Relaxed structures: NiSi

In NiSi, one Si atom in 16 was replaced by C or Sb. All runs used one cell of 32 atoms, in which the atoms and the lattice relaxed.

NiSi (Pmmn), relaxed in GAM (VASP) (doubtful: it relaxed to a cell whose proportions differ from the given one's by over 8%):
{"group": "Pmmn", "origin": 2, "cell": {"a": 2.705, "b": 3.328, "c": 4.763}, "sites": [["Ni", "2a", 0.25, 0.25, 0.8519], ["Si", "2a", 0.25, 0.25, 0.3542]]}

Sb substituting for Si in NiSi (Pmmn), 1 in 16, relaxed in r2SCAN (our DFT code):
{"group": "I4mm", "cell": {"a": 8.957, "c": 9.37}, "sites": [["Ni", "2a", 0, 0, 0.4095], ["Ni", "2a", 0, 0, 0.9296], ["Ni", "4b", 0, 0.5, 0.4222], ["Ni", "8c", 0.2488, 0.2488, 0.9212], ["Ni", "8d", 0, 0.2523, 0.0792], ["Ni", "8d", 0, 0.2637, 0.5764], ["Sb", "2a", 0, 0, 0.6681], ["Si", "2a", 0, 0, 0.1693], ["Si", "4b", 0, 0.5, 0.1746], ["Si", "8c", 0.2476, 0.2476, 0.172], ["Si", "8d", 0, 0.2508, 0.3276], ["Si", "8d", 0, 0.2591, 0.8311]]}

Sb substituting for Si in NiSi (Pmmn), 1 in 16, relaxed in PBEsol (our DFT code):
{"group": "I4mm", "cell": {"a": 8.926, "c": 9.393}, "sites": [["Ni", "2a", 0, 0, 0.0707], ["Ni", "2a", 0, 0, 0.5903], ["Ni", "4b", 0, 0.5, 0.078], ["Ni", "8c", 0.2489, 0.2489, 0.0788], ["Ni", "8d", 0, 0.2523, 0.9207], ["Ni", "8d", 0, 0.2638, 0.4238], ["Sb", "2a", 0, 0, 0.3325], ["Si", "2a", 0, 0, 0.8311], ["Si", "4b", 0, 0.5, 0.3258], ["Si", "8c", 0.2479, 0.2479, 0.8286], ["Si", "8d", 0, 0.2507, 0.6718], ["Si", "8d", 0, 0.2583, 0.1683]]}

Sb substituting for Si in NiSi (Pmmn), 1 in 16, relaxed in GAM (VASP) (doubtful: it relaxed to a cell whose proportions differ from the given one's by over 8%):
{"group": "I4mm", "cell": {"a": 8.563, "c": 9.677}, "sites": [["Ni", "2a", 0, 0, 0.4189], ["Ni", "2a", 0, 0, 0.9306], ["Ni", "4b", 0, 0.5, 0.4257], ["Ni", "8c", 0.2499, 0.2499, 0.9261], ["Ni", "8d", 0, 0.2522, 0.0748], ["Ni", "8d", 0, 0.2621, 0.5708], ["Sb", "2a", 0, 0, 0.674], ["Si", "2a", 0, 0, 0.1763], ["Si", "4b", 0, 0.5, 0.1801], ["Si", "8c", 0.2488, 0.2488, 0.1788], ["Si", "8d", 0, 0.2505, 0.321], ["Si", "8d", 0, 0.2582, 0.8256]]}

Sb substituting for Si in NiSi (Pmmn), 1 in 16, relaxed in HSE06 (our DFT code):
{"group": "I4mm", "cell": {"a": 8.938, "c": 9.37}, "sites": [["Ni", "2a", 0, 0, 0.4101], ["Ni", "2a", 0, 0, 0.9296], ["Ni", "4b", 0, 0.5, 0.422], ["Ni", "8c", 0.2489, 0.2489, 0.9209], ["Ni", "8d", 0, 0.2518, 0.0793], ["Ni", "8d", 0, 0.2623, 0.5764], ["Sb", "2a", 0, 0, 0.6684], ["Si", "2a", 0, 0, 0.169], ["Si", "4b", 0, 0.5, 0.1733], ["Si", "8c", 0.2474, 0.2474, 0.171], ["Si", "8d", 0, 0.251, 0.3284], ["Si", "8d", 0, 0.2588, 0.832]]}
